Relaxed structures: LaBi2AlO6

One point defect at a time was put into LaBi2AlO6: O vacancy (3-fold site); Bi vacancy (site 1 of 2); La-on-Bi antisite (site 1 of 2). The perfect cell has 30 atoms. Its lattice was held, and the atoms relaxed.

LaBi2AlO6 (R3), relaxed in r2SCAN:
{"group": "R3", "cell": {"a": 5.873, "c": 14.468}, "sites": [["Al", "3a", 0, 0, 0.2184], ["Bi", "3a", 0, 0, 0.0085], ["Bi", "3a", 0, 0, 0.5116], ["La", "3a", 0, 0, 0.7361], ["O", "9b", 0.009, 0.4217, 0.9474], ["O", "9b", 0.0954, 0.6913, 0.7921]]}

LaBi2AlO6 (R3), relaxed in r2SCAN+rVV10:
{"group": "R3", "cell": {"a": 5.858, "c": 14.279}, "sites": [["Al", "3a", 0, 0, 0.2189], ["Bi", "3a", 0, 0, 0.0058], ["Bi", "3a", 0, 0, 0.5092], ["La", "3a", 0, 0, 0.7371], ["O", "9b", 0.01, 0.4193, 0.9486], ["O", "9b", 0.0932, 0.6874, 0.7921]]}

A neutral O vacancy (3-fold site) in LaBi2AlO6 (R3), 30-atom cell, relaxed in r2SCAN:
29
Lattice="5.8729 0 0 2.9365 5.0861 0 0 0 14.4682" pbc="T T T"
Bi 2.914 4.987 0.02
La 2.915 1.6 1.098
O 4.45 0.003 1.733
O 0.773 1.168 1.677
O 3.605 3.688 1.737
Bi 5.812 3.31 2.413
Al 8.767 5.067 3.065
O 4.498 4.613 3.935
O 5.644 1.689 3.952
O 7.523 3.978 4.106
Bi 2.231 1.902 4.795
La 5.46 3.541 5.684
O 3.525 2.781 6.636
O 3.34 0.115 7.155
Bi 5.531 0.111 7.391
Al 3.017 1.785 8.085
O 1.417 1.25 8.78
O 2.58 3.589 8.861
O 4.605 1.45 8.972
Bi 6.166 3.099 9.713
La 3.216 4.969 10.722
O 6.646 2.012 11.465
O 4.615 3.476 11.562
O 7.031 4.575 11.572
Bi 3.217 1.567 12.305
Al 6.065 3.35 12.818
O 4.824 2.041 13.748
O 1.778 2.88 13.768
O 5.59 4.971 13.75

A neutral O vacancy (3-fold site) in LaBi2AlO6 (R3), 30-atom cell, relaxed in PBEsol:
29
Lattice="5.833 0 0 2.9165 5.0515 0 0 0 14.4436" pbc="T T T"
Bi 3.019 5.015 0.026
La 3.003 1.642 1.046
O 0.877 1.205 1.709
O 4.436 0.059 1.81
O 3.614 3.717 1.751
Bi 5.915 3.314 2.488
Al 2.93 4.986 3.099
O 5.72 1.603 4.031
O 4.516 4.497 4.035
O 7.514 3.839 4.092
Bi 2.282 1.689 4.841
La 5.504 3.349 5.743
O 3.477 2.84 6.691
O 3.433 0.147 6.891
Bi 8.567 5.026 7.308
Al 3.008 1.661 8.07
O 1.606 0.742 8.811
O 4.621 1.394 8.918
O 2.379 3.406 8.894
Bi 5.961 3.37 9.75
La 0.121 0.043 10.59
O 6.516 2.096 11.424
O 4.418 3.544 11.512
O 6.785 4.627 11.457
Bi 3.037 1.733 12.231
Al 5.913 3.399 12.8
O 4.736 2.115 13.701
O 1.733 2.968 13.705
O 5.414 5 13.732

A neutral O vacancy (3-fold site) in LaBi2AlO6 (R3), 30-atom cell, relaxed in r2SCAN+rVV10:
29
Lattice="5.8575 0 0 2.9288 5.0728 0 0 0 14.279" pbc="T T T"
La 2.932 1.593 1.113
O 0.774 1.168 1.645
O 3.623 3.693 1.697
O 7.378 5.054 1.707
Bi 5.828 3.295 2.353
Al 8.757 5.04 3.032
O 5.64 1.664 3.916
O 4.509 4.593 3.896
O 7.523 3.947 4.065
Bi 2.252 1.855 4.729
La 5.482 3.493 5.62
O 3.511 2.802 6.553
O 3.348 0.131 7.033
Bi 5.547 0.092 7.258
Al 3.011 1.777 7.986
O 1.41 1.227 8.662
O 2.561 3.575 8.755
O 4.592 1.441 8.874
Bi 6.115 3.116 9.574
La 3.175 4.985 10.585
O 6.62 2.032 11.321
O 4.578 3.464 11.391
O 6.971 4.581 11.423
Bi 3.178 1.59 12.13
Al 6.023 3.35 12.667
O 4.792 2.055 13.581
O 1.758 2.89 13.61
O 5.522 4.962 13.587
Bi 2.94 4.968 14.266

A neutral Bi vacancy (site 1 of 2) in LaBi2AlO6 (R3), 30-atom cell, relaxed in r2SCAN:
29
Lattice="5.8729 0 0 2.9365 5.0861 0 0 0 14.4682" pbc="T T T"
La 2.936 1.695 0.813
O 6.624 1.556 1.96
O 3.908 3.658 1.96
O 7.086 4.959 1.96
Bi 5.873 3.391 2.751
Al 0 0 3.06
O 5.318 1.665 4.122
O 7.645 3.773 4.122
O 4.656 4.734 4.122
Bi 2.936 1.695 5.027
La 5.873 3.391 5.953
O 3.511 0.34 6.748
O 1.475 1.876 6.748
O 3.823 2.871 6.748
Bi 0 0 7.543
Al 2.936 1.695 8.063
O 1.71 0.458 8.966
O 4.622 1.252 8.966
O 2.478 3.377 8.966
Bi 5.873 3.391 9.571
La 0 0 10.88
O 6.655 2.145 11.237
O 4.403 3.336 11.237
O 6.561 4.691 11.237
Bi 2.936 1.695 12.151
Al 5.873 3.391 12.718
O 4.629 2.171 13.485
O 7.551 2.924 13.485
O 5.439 5.077 13.485

A neutral Bi vacancy (site 1 of 2) in LaBi2AlO6 (R3), 30-atom cell, relaxed in PBEsol:
29
Lattice="5.833 0 0 2.9165 5.0515 0 0 0 14.4436" pbc="T T T"
La 2.917 1.684 0.787
O 6.592 1.528 1.967
O 3.86 3.63 1.967
O 7.046 4.945 1.967
Bi 5.833 3.368 2.741
Al 0 0 3.05
O 5.271 1.654 4.133
O 7.598 3.738 4.133
O 4.63 4.711 4.133
Bi 2.917 1.684 4.978
La 5.833 3.368 5.93
O 3.509 0.332 6.733
O 1.45 1.847 6.733
O 3.791 2.873 6.733
Bi 0 0 7.485
Al 2.917 1.684 8.043
O 1.708 0.439 8.951
O 4.599 1.259 8.951
O 2.443 3.353 8.951
Bi 5.833 3.368 9.534
La 0 0 10.801
O 6.62 2.124 11.228
O 4.362 3.309 11.228
O 6.517 4.671 11.228
Bi 2.917 1.684 12.132
Al 5.833 3.368 12.71
O 4.591 2.167 13.495
O 7.494 2.893 13.495
O 5.414 5.043 13.495

A neutral Bi vacancy (site 1 of 2) in LaBi2AlO6 (R3), 30-atom cell, relaxed in r2SCAN+rVV10:
29
Lattice="5.8575 0 0 2.9288 5.0728 0 0 0 14.279" pbc="T T T"
La 2.929 1.691 0.786
O 6.599 1.547 1.905
O 3.898 3.657 1.905
O 7.075 4.942 1.905
Bi 5.858 3.382 2.691
Al 0 0 3.006
O 5.303 1.658 4.066
O 7.628 3.763 4.066
O 4.642 4.724 4.066
Bi 2.929 1.691 4.952
La 5.858 3.382 5.882
O 3.505 0.341 6.677
O 1.471 1.867 6.677
O 3.81 2.865 6.677
Bi 0 0 7.469
Al 2.929 1.691 7.988
O 1.708 0.454 8.89
O 4.61 1.252 8.89
O 2.468 3.367 8.89
Bi 5.858 3.382 9.412
La 0 0 10.834
O 6.645 2.151 11.082
O 4.397 3.315 11.082
O 6.53 4.68 11.082
Bi 2.929 1.691 11.942
Al 5.858 3.382 12.542
O 4.645 2.114 13.29
O 7.562 2.966 13.29
O 5.365 5.066 13.29

A neutral La-on-Bi antisite (site 1 of 2) in LaBi2AlO6 (R3), 30-atom cell, relaxed in r2SCAN:
30
Lattice="5.8729 0 0 2.9365 5.0861 0 0 0 14.4682" pbc="T T T"
La 2.936 1.695 1.172
O 4.38 0.098 1.863
O 0.832 1.244 1.863
O 3.598 3.744 1.863
Bi 5.873 3.391 2.575
Al 0 0 3.131
O 5.348 1.641 4.105
O 7.651 3.811 4.105
O 4.62 4.72 4.105
Bi 2.936 1.695 4.868
La 5.873 3.391 5.826
O 3.623 0.384 6.596
O 1.458 1.757 6.596
O 3.729 2.946 6.596
Bi 0 0 7.245
Al 2.936 1.695 7.935
O 1.824 0.387 8.836
O 4.626 1.385 8.836
O 2.36 3.313 8.836
Bi 5.873 3.391 9.806
La 0 0 10.469
O 6.412 1.984 11.554
O 4.386 3.627 11.554
O 6.821 4.56 11.554
Bi 2.936 1.695 12.287
Al 5.873 3.391 12.823
O 4.678 2.126 13.748
O 7.565 2.988 13.748
O 5.375 5.058 13.748
La 0 0 14.393

A neutral La-on-Bi antisite (site 1 of 2) in LaBi2AlO6 (R3), 30-atom cell, relaxed in PBEsol:
30
Lattice="5.833 0 0 2.9165 5.0515 0 0 0 14.4436" pbc="T T T"
La 2.917 1.684 1.13
O 4.342 0.084 1.841
O 0.818 1.249 1.841
O 3.589 3.718 1.841
Bi 5.833 3.368 2.525
Al 0 0 3.114
O 5.286 1.623 4.094
O 7.618 3.766 4.094
O 4.595 4.714 4.094
Bi 2.917 1.684 4.839
La 5.833 3.368 5.768
O 3.596 0.361 6.605
O 1.432 1.757 6.605
O 3.722 2.933 6.605
Bi 0 0 7.242
Al 2.917 1.684 7.927
O 1.822 0.369 8.851
O 4.603 1.394 8.851
O 2.325 3.289 8.851
Bi 5.833 3.368 9.759
La 0 0 10.46
O 6.389 1.96 11.551
O 4.336 3.59 11.551
O 6.774 4.553 11.551
Bi 2.917 1.684 12.243
Al 5.833 3.368 12.813
O 4.659 2.096 13.749
O 7.521 2.987 13.749
O 5.319 5.02 13.749
La 0 0 14.344

A neutral La-on-Bi antisite (site 1 of 2) in LaBi2AlO6 (R3), 30-atom cell, relaxed in r2SCAN+rVV10:
30
Lattice="5.8575 0 0 2.9288 5.0728 0 0 0 14.279" pbc="T T T"
La 2.929 1.691 1.171
O 4.369 0.08 1.841
O 0.814 1.249 1.841
O 3.604 3.743 1.841
Bi 5.858 3.382 2.52
Al 0 0 3.102
O 5.332 1.63 4.08
O 7.638 3.803 4.08
O 4.603 4.713 4.08
Bi 2.929 1.691 4.757
La 5.858 3.382 5.779
O 3.634 0.4 6.489
O 1.458 1.726 6.489
O 3.694 2.948 6.489
Bi 0 0 7.078
Al 2.929 1.691 7.826
O 1.848 0.365 8.715
O 4.618 1.418 8.715
O 2.321 3.29 8.715
Bi 5.858 3.382 9.659
La 0 0 10.307
O 6.385 1.965 11.426
O 4.367 3.634 11.426
O 6.821 4.547 11.426
Bi 2.929 1.691 12.11
Al 5.858 3.382 12.677
O 4.658 2.128 13.595
O 7.543 2.97 13.595
O 5.372 5.047 13.595
La 0 0 14.167
